Relaxed structures: Nb6WCN6

In Nb6WCN6, one N atom in 12 (site 3 of 6) was replaced by O or P. All runs used one cell of 28 atoms, in which the atoms and the lattice relaxed.

Nb6WCN6 (Cm), relaxed in r2SCAN:
{"group": "Cm", "cell": {"a": 17.972, "b": 2.947, "c": 5.861, "beta": 102.82}, "sites": [["C", "2a", 0.2638, 0.5, 0.5646], ["N", "2a", 0.0468, 0, 0.2854], ["N", "2a", 0.119, 0.5, 0.7164], ["N", "2a", 0.1921, 0, 0.1438], ["N", "2a", 0.3334, 0, 0.0046], ["N", "2a", 0.4024, 0.5, 0.428], ["N", "2a", 0.476, 0, 0.8567], ["Nb", "2a", 0.0238, 0, 0.6441], ["Nb", "2a", 0.0954, 0.5, 0.0714], ["Nb", "2a", 0.1668, 0, 0.4982], ["Nb", "2a", 0.2387, 0.5, 0.9294], ["Nb", "2a", 0.3805, 0.5, 0.7849], ["Nb", "2a", 0.4522, 0, 0.2143], ["W", "2a", 0.3091, 0, 0.3582]]}

Nb6WCN6 (Cm), relaxed in PBEsol:
{"group": "Cm", "cell": {"a": 17.857, "b": 2.93, "c": 5.826, "beta": 102.8}, "sites": [["C", "2a", 0.2364, 0, 0.435], ["N", "2a", 0.0239, 0.5, 0.1432], ["N", "2a", 0.0973, 0, 0.5722], ["N", "2a", 0.1666, 0.5, 0.996], ["N", "2a", 0.3081, 0.5, 0.8559], ["N", "2a", 0.381, 0, 0.2836], ["N", "2a", 0.4531, 0.5, 0.7147], ["Nb", "2a", 0.0478, 0.5, 0.7859], ["Nb", "2a", 0.1194, 0, 0.2149], ["Nb", "2a", 0.2614, 0, 0.0703], ["Nb", "2a", 0.3333, 0.5, 0.5015], ["Nb", "2a", 0.4046, 0, 0.9285], ["Nb", "2a", 0.4762, 0.5, 0.356], ["W", "2a", 0.1908, 0.5, 0.6424]]}

Nb6WCN6 (Cm), relaxed in HSE06:
{"group": "Cm", "cell": {"a": 17.869, "b": 2.929, "c": 5.826, "beta": 102.84}, "sites": [["C", "2a", 0.2362, 0, 0.435], ["N", "2a", 0.024, 0.5, 0.1433], ["N", "2a", 0.0974, 0, 0.5718], ["N", "2a", 0.1666, 0.5, 0.9958], ["N", "2a", 0.308, 0.5, 0.8561], ["N", "2a", 0.3811, 0, 0.2837], ["N", "2a", 0.4531, 0.5, 0.7145], ["Nb", "2a", 0.0477, 0.5, 0.7857], ["Nb", "2a", 0.1195, 0, 0.215], ["Nb", "2a", 0.2614, 0, 0.0708], ["Nb", "2a", 0.3333, 0.5, 0.5019], ["Nb", "2a", 0.4046, 0, 0.9286], ["Nb", "2a", 0.4762, 0.5, 0.3558], ["W", "2a", 0.1908, 0.5, 0.642]]}

Nb6WCN6 (Cm), relaxed in HISS:
{"group": "Cm", "cell": {"a": 17.823, "b": 2.92, "c": 5.811, "beta": 102.85}, "sites": [["C", "2a", 0.2361, 0, 0.4351], ["N", "2a", 0.024, 0.5, 0.1433], ["N", "2a", 0.0975, 0, 0.5718], ["N", "2a", 0.1666, 0.5, 0.9956], ["N", "2a", 0.3079, 0.5, 0.8562], ["N", "2a", 0.3811, 0, 0.2838], ["N", "2a", 0.4532, 0.5, 0.7145], ["Nb", "2a", 0.0477, 0.5, 0.7857], ["Nb", "2a", 0.1195, 0, 0.2152], ["Nb", "2a", 0.2614, 0, 0.0709], ["Nb", "2a", 0.3332, 0.5, 0.5019], ["Nb", "2a", 0.4046, 0, 0.9286], ["Nb", "2a", 0.4762, 0.5, 0.3558], ["W", "2a", 0.1908, 0.5, 0.6417]]}

O substituting for N (site 3 of 6) in Nb6WCN6 (Cm), 1 in 12, relaxed in r2SCAN:
28
Lattice="-0.0001 5.8918 -0.0003 1.3076 2.9461 -5.7137 -9.0022 -1.4728 -0.0035" pbc="T T T"
Nb -3.095 4.408 -5.301
Nb -3.095 7.376 -5.301
N -7.452 2.944 -4.902
N -7.452 5.895 -4.902
Nb -5.825 1.472 -4.486
Nb -5.826 4.421 -4.487
N -1.213 4.421 -4.103
N -1.213 7.363 -4.103
Nb 0.414 2.946 -3.682
Nb 0.413 5.892 -3.683
C -4.005 1.482 -3.22
C -4.005 4.411 -3.221
Nb -2.341 2.946 -2.864
Nb -2.353 5.892 -2.847
N -6.691 1.474 -2.451
N -6.691 4.418 -2.453
W -5.122 2.946 -2.065
W -5.098 5.892 -2.046
N -0.474 2.946 -1.634
N -0.472 5.892 -1.627
Nb -7.861 0.001 -1.229
Nb -7.862 2.945 -1.23
N -3.264 0 -0.816
O -3.252 2.946 -0.812
Nb -1.605 1.461 -0.406
Nb -1.606 4.432 -0.406
N -5.993 0 -0.023
N -5.993 2.946 -0.03

O substituting for N (site 3 of 6) in Nb6WCN6 (Cm), 1 in 12, relaxed in PBEsol:
28
Lattice="-0.0001 5.8586 -0.0003 1.2989 2.9296 -5.6789 -8.9453 -1.4645 -0.0041" pbc="T T T"
Nb -3.073 4.384 -5.271
Nb -3.073 7.334 -5.271
N -7.406 2.927 -4.873
N -7.405 5.861 -4.874
Nb -5.791 1.464 -4.461
Nb -5.791 4.396 -4.462
N -1.206 4.396 -4.077
N -1.207 7.322 -4.077
Nb 0.412 2.929 -3.659
Nb 0.411 5.859 -3.661
C -3.977 1.473 -3.204
C -3.977 4.386 -3.204
Nb -2.324 2.93 -2.846
Nb -2.335 5.859 -2.831
N -6.652 1.466 -2.436
N -6.652 4.393 -2.438
W -5.09 2.93 -2.048
W -5.068 5.859 -2.03
N -0.472 2.929 -1.624
N -0.47 5.859 -1.618
Nb -7.812 0.001 -1.223
Nb -7.813 2.929 -1.223
N -3.241 0 -0.813
O -3.229 2.929 -0.809
Nb -1.597 1.453 -0.404
Nb -1.598 4.406 -0.404
N -5.956 0 -0.02
N -5.958 2.929 -0.026

O substituting for N (site 3 of 6) in Nb6WCN6 (Cm), 1 in 12, relaxed in HSE06:
28
Lattice="0 5.8558 -0.0002 1.2994 2.9281 -5.6802 -8.9466 -1.4639 -0.0036" pbc="T T T"
Nb -3.075 4.381 -5.27
Nb -3.075 7.331 -5.27
N -7.407 2.926 -4.873
N -7.407 5.859 -4.873
Nb -5.79 1.463 -4.46
Nb -5.79 4.394 -4.461
N -1.205 4.394 -4.078
N -1.205 7.318 -4.078
Nb 0.412 2.928 -3.66
Nb 0.411 5.856 -3.661
C -3.978 1.472 -3.205
C -3.978 4.384 -3.206
Nb -2.325 2.928 -2.847
Nb -2.337 5.856 -2.83
N -6.652 1.465 -2.437
N -6.652 4.391 -2.438
W -5.091 2.928 -2.051
W -5.068 5.856 -2.034
N -0.471 2.928 -1.624
N -0.469 5.856 -1.618
Nb -7.813 0.001 -1.222
Nb -7.814 2.928 -1.223
N -3.242 0 -0.811
O -3.233 2.928 -0.809
Nb -1.596 1.452 -0.404
Nb -1.596 4.404 -0.404
N -5.956 0 -0.02
N -5.957 2.928 -0.027

O substituting for N (site 3 of 6) in Nb6WCN6 (Cm), 1 in 12, relaxed in HISS:
28
Lattice="0 5.8385 -0.0002 1.2972 2.9194 -5.6646 -8.9251 -1.4596 -0.0021" pbc="T T T"
Nb -3.068 4.367 -5.254
Nb -3.068 7.31 -5.254
N -7.388 2.917 -4.858
N -7.388 5.841 -4.858
Nb -5.774 1.458 -4.445
Nb -5.775 4.381 -4.446
N -1.201 4.381 -4.067
N -1.201 7.296 -4.067
Nb 0.41 5.839 -3.651
Nb 0.411 2.919 -3.649
C -3.968 1.467 -3.195
C -3.969 4.371 -3.195
Nb -2.32 2.919 -2.839
Nb -2.333 5.839 -2.822
N -6.635 1.461 -2.429
N -6.635 4.378 -2.43
W -5.078 2.92 -2.046
W -5.054 5.838 -2.029
N -0.47 2.919 -1.62
N -0.467 5.839 -1.614
Nb -7.794 0.001 -1.217
Nb -7.795 2.919 -1.218
N -3.235 0 -0.809
O -3.227 2.919 -0.807
Nb -1.591 1.447 -0.403
Nb -1.592 4.392 -0.403
N -5.941 0 -0.021
N -5.942 2.919 -0.027

P substituting for N (site 3 of 6) in Nb6WCN6 (Cm), 1 in 12, relaxed in r2SCAN:
28
Lattice="0.0003 5.9582 0.0008 1.3202 2.9784 -5.7788 -9.0895 -1.49 -0.0042" pbc="T T T"
Nb -3.162 4.409 -5.322
Nb -3.162 7.505 -5.322
N -7.505 2.982 -4.945
N -7.506 5.954 -4.944
Nb -5.895 1.479 -4.547
Nb -5.897 4.477 -4.546
N -1.191 4.468 -4.133
N -1.191 7.448 -4.133
Nb 0.44 2.978 -3.701
Nb 0.42 5.958 -3.725
C -4.076 1.487 -3.263
C -4.077 4.47 -3.264
Nb -2.325 2.979 -2.969
Nb -2.377 5.958 -2.874
N -6.764 1.47 -2.481
N -6.771 4.486 -2.487
W -5.225 2.979 -2.137
W -5.149 5.957 -2.072
N -0.432 2.977 -1.653
N -0.45 5.96 -1.675
Nb -7.931 0.001 -1.249
Nb -7.934 2.976 -1.244
N -3.303 0 -0.807
P -3.291 2.979 -0.842
Nb -1.571 1.428 -0.386
Nb -1.572 4.53 -0.386
N -6.092 0 -0.042
N -6.097 2.978 -0.022

P substituting for N (site 3 of 6) in Nb6WCN6 (Cm), 1 in 12, relaxed in PBEsol:
28
Lattice="0.0003 5.921 0.0006 1.3117 2.96 -5.7421 -9.0325 -1.4807 -0.0044" pbc="T T T"
Nb -3.143 4.381 -5.288
Nb -3.143 7.459 -5.287
N -7.457 2.963 -4.913
N -7.458 5.917 -4.913
Nb -5.859 1.47 -4.519
Nb -5.861 4.449 -4.518
N -1.185 4.444 -4.111
N -1.185 7.398 -4.11
Nb 0.437 2.959 -3.678
Nb 0.419 5.921 -3.704
C -4.045 1.479 -3.24
C -4.045 4.442 -3.24
Nb -2.307 2.96 -2.953
Nb -2.359 5.92 -2.859
N -6.728 1.46 -2.463
N -6.734 4.46 -2.47
W -5.199 2.961 -2.12
W -5.118 5.92 -2.053
N -0.446 5.922 -1.669
N -0.437 2.958 -1.642
Nb -7.883 0.001 -1.241
Nb -7.886 2.958 -1.236
N -3.278 0 -0.806
P -3.268 2.96 -0.838
Nb -1.559 1.417 -0.385
Nb -1.56 4.504 -0.386
N -6.057 0 -0.038
N -6.054 2.96 -0.02

P substituting for N (site 3 of 6) in Nb6WCN6 (Cm), 1 in 12, relaxed in HSE06:
28
Lattice="0.0003 5.9218 0.0006 1.3146 2.9603 -5.7431 -9.039 -1.4809 -0.0014" pbc="T T T"
Nb -3.143 4.383 -5.286
Nb -3.142 7.459 -5.286
N -7.462 2.963 -4.912
N -7.463 5.918 -4.912
Nb -5.861 1.47 -4.517
Nb -5.864 4.45 -4.516
N -1.183 4.44 -4.11
N -1.184 7.403 -4.109
Nb 0.438 2.96 -3.679
Nb 0.418 5.922 -3.704
C -4.051 1.481 -3.242
C -4.052 4.44 -3.242
Nb -2.308 2.961 -2.949
Nb -2.361 5.921 -2.856
N -6.728 1.461 -2.464
N -6.735 4.459 -2.47
W -5.2 2.961 -2.121
W -5.12 5.921 -2.055
N -0.447 5.923 -1.665
N -0.431 2.959 -1.643
Nb -7.887 0.001 -1.239
Nb -7.891 2.958 -1.234
N -3.283 0 -0.8
P -3.272 2.961 -0.837
Nb -1.561 1.419 -0.384
Nb -1.562 4.503 -0.385
N -6.058 0 -0.035
N -6.062 2.96 -0.019

P substituting for N (site 3 of 6) in Nb6WCN6 (Cm), 1 in 12, relaxed in HISS:
28
Lattice="0.0002 5.9044 0.0005 1.3113 2.9518 -5.727 -9.0146 -1.4764 -0.0009" pbc="T T T"
Nb -3.134 4.371 -5.272
Nb -3.133 7.437 -5.272
N -7.442 2.955 -4.898
N -7.443 5.901 -4.897
Nb -5.845 1.466 -4.504
Nb -5.847 4.437 -4.503
N -1.18 4.426 -4.097
N -1.181 7.382 -4.097
Nb 0.437 2.951 -3.668
Nb 0.417 5.905 -3.692
C -4.041 1.477 -3.233
C -4.042 4.427 -3.233
Nb -2.303 2.952 -2.939
Nb -2.356 5.904 -2.847
N -6.708 1.457 -2.457
N -6.715 4.445 -2.463
W -5.183 2.952 -2.116
W -5.106 5.904 -2.052
N -0.447 5.906 -1.659
N -0.427 2.95 -1.639
Nb -7.865 0.002 -1.236
Nb -7.87 2.95 -1.23
N -3.276 0 -0.797
P -3.264 2.952 -0.834
Nb -1.557 1.416 -0.383
Nb -1.559 4.489 -0.383
N -6.039 0 -0.036
N -6.046 2.952 -0.02
